Relaxed structures: YbVO3

Films of YbVO3 with (001) faces were cut to different thicknesses. Each has the bulk's composition, and bare surfaces. The in-plane lattice was held at the bulk's, and all atoms relaxed.

YbVO3 (Pnma), spin-polarized, relaxed in PBEsol:
{"group": "Pnma", "cell": {"a": 5.456, "b": 7.467, "c": 5.197}, "sites": [["O", "4c", 0.025, 0.75, 0.0925], ["O", "8d", 0.2036, 0.548, 0.6989], ["V", "4a", 0, 0, 0], ["Yb", "4c", 0.0634, 0.25, 0.483]]}

The (001) surface of YbVO3 (Pnma), 5.2 Å film, spin-polarized, relaxed in PBEsol:
20
Lattice="5.4222 0 0 0 7.4439 0 0 0 17.7361" pbc="T T F"
O 1.035 3.814 6.674
O 1.035 7.352 6.674
O 2.983 1.861 7.002
Yb 5.29 1.861 7.197
V 2.527 0.095 7.598
V 2.527 3.627 7.598
Yb 5.321 5.583 7.677
O 2.976 5.583 7.753
O 4.419 0.236 8.502
O 4.419 3.486 8.502
O 1.708 0.236 9.234
O 1.708 3.486 9.234
O 0.265 5.583 9.983
V 5.239 0.095 10.138
V 5.239 3.627 10.138
Yb 2.61 5.583 10.059
Yb 2.579 1.861 10.539
O 0.272 1.861 10.734
O 3.746 3.814 11.062
O 3.746 7.352 11.062

The (001) surface of YbVO3 (Pnma), 7.8 Å film, spin-polarized, relaxed in PBEsol:
30
Lattice="5.4222 0 0 0 7.4439 0 0 0 20.3206" pbc="T T F"
O 0.956 3.779 6.665
O 0.956 7.387 6.665
O 3.003 1.861 6.963
V 2.469 0.116 7.54
Yb 5.257 1.861 7.467
V 2.469 3.606 7.54
Yb 5.193 5.583 7.532
O 2.858 5.583 7.585
O 4.265 0.146 8.572
O 4.265 3.576 8.572
O 1.632 0.4 9.153
O 1.632 3.322 9.153
O 0.304 5.583 9.703
Yb 2.566 5.583 9.911
V 0 0 10.16
V 0 3.722 10.16
Yb 2.857 1.861 10.409
O 5.118 1.861 10.618
O 3.79 4.122 11.167
O 3.79 7.044 11.167
O 1.158 3.868 11.748
O 1.158 7.298 11.748
O 2.564 1.861 12.735
Yb 0.23 1.861 12.789
V 2.953 3.838 12.78
V 2.953 7.328 12.78
Yb 0.166 5.583 12.853
O 2.42 5.583 13.357
O 4.466 0.057 13.656
O 4.466 3.665 13.656

The (001) surface of YbVO3 (Pnma), 10.3 Å film, relaxed in PBEsol:
40
Lattice="5.4222 0 0 0 7.4439 0 0 0 22.905" pbc="T T F"
O 1 3.822 6.67
O 1 7.344 6.67
O 2.932 1.861 7.052
Yb 5.266 1.861 7.33
Yb 5.183 5.583 7.545
V 2.493 0.065 7.565
V 2.493 3.656 7.565
O 2.877 5.583 7.691
O 4.321 0.249 8.592
O 4.321 3.473 8.592
O 1.682 0.3 9.18
O 1.682 3.422 9.18
O 0.207 5.583 9.695
Yb 3.101 1.861 10.105
Yb 2.496 5.583 10.099
V 0.033 3.729 10.17
V 0.033 7.437 10.17
O 5.36 1.861 10.56
O 3.872 4.048 11.197
O 3.872 7.117 11.197
O 1.16 4.048 11.708
O 1.16 7.117 11.708
O 2.648 1.861 12.345
V 2.744 3.729 12.735
V 2.744 7.437 12.735
Yb 0.39 1.861 12.8
Yb 5.207 5.583 12.806
O 2.918 5.583 13.21
O 4.393 0.3 13.725
O 4.393 3.422 13.725
O 1.61 0.249 14.313
O 1.61 3.473 14.313
O 0.165 5.583 15.214
V 5.204 0.065 15.34
V 5.204 3.656 15.34
Yb 2.472 5.583 15.36
Yb 2.555 1.861 15.575
O 0.221 1.861 15.853
O 3.711 3.822 16.235
O 3.711 7.344 16.235

The (001) surface of YbVO3 (Pnma), 10.3 Å film, relaxed in r2SCAN:
40
Lattice="5.4333 0 0 0 7.4792 0 0 0 22.905" pbc="T T F"
O 1.01 3.84 6.629
O 1.01 7.378 6.629
O 2.936 1.87 7.043
Yb 5.299 1.87 7.325
V 2.496 0.061 7.531
V 2.496 3.678 7.531
Yb 5.196 5.609 7.525
O 2.876 5.609 7.682
O 4.332 0.244 8.574
O 4.332 3.495 8.574
O 1.677 0.302 9.152
O 1.677 3.438 9.152
O 0.201 5.609 9.69
Yb 3.092 1.87 10.095
Yb 2.509 5.609 10.104
V 0.035 3.744 10.157
V 0.035 7.475 10.157
O 5.366 1.87 10.552
O 3.878 4.064 11.202
O 3.878 7.155 11.202
O 1.162 4.064 11.703
O 1.162 7.155 11.703
O 2.65 1.87 12.353
V 2.752 3.744 12.748
V 2.752 7.475 12.748
Yb 0.375 1.87 12.81
Yb 5.225 5.609 12.801
O 2.918 5.609 13.215
O 4.394 0.302 13.753
O 4.394 3.438 13.753
O 1.616 0.244 14.331
O 1.616 3.495 14.331
O 0.16 5.609 15.223
V 5.212 0.061 15.374
V 5.212 3.678 15.374
Yb 2.479 5.609 15.38
Yb 2.582 1.87 15.58
O 0.22 1.87 15.862
O 3.727 3.84 16.276
O 3.727 7.378 16.276
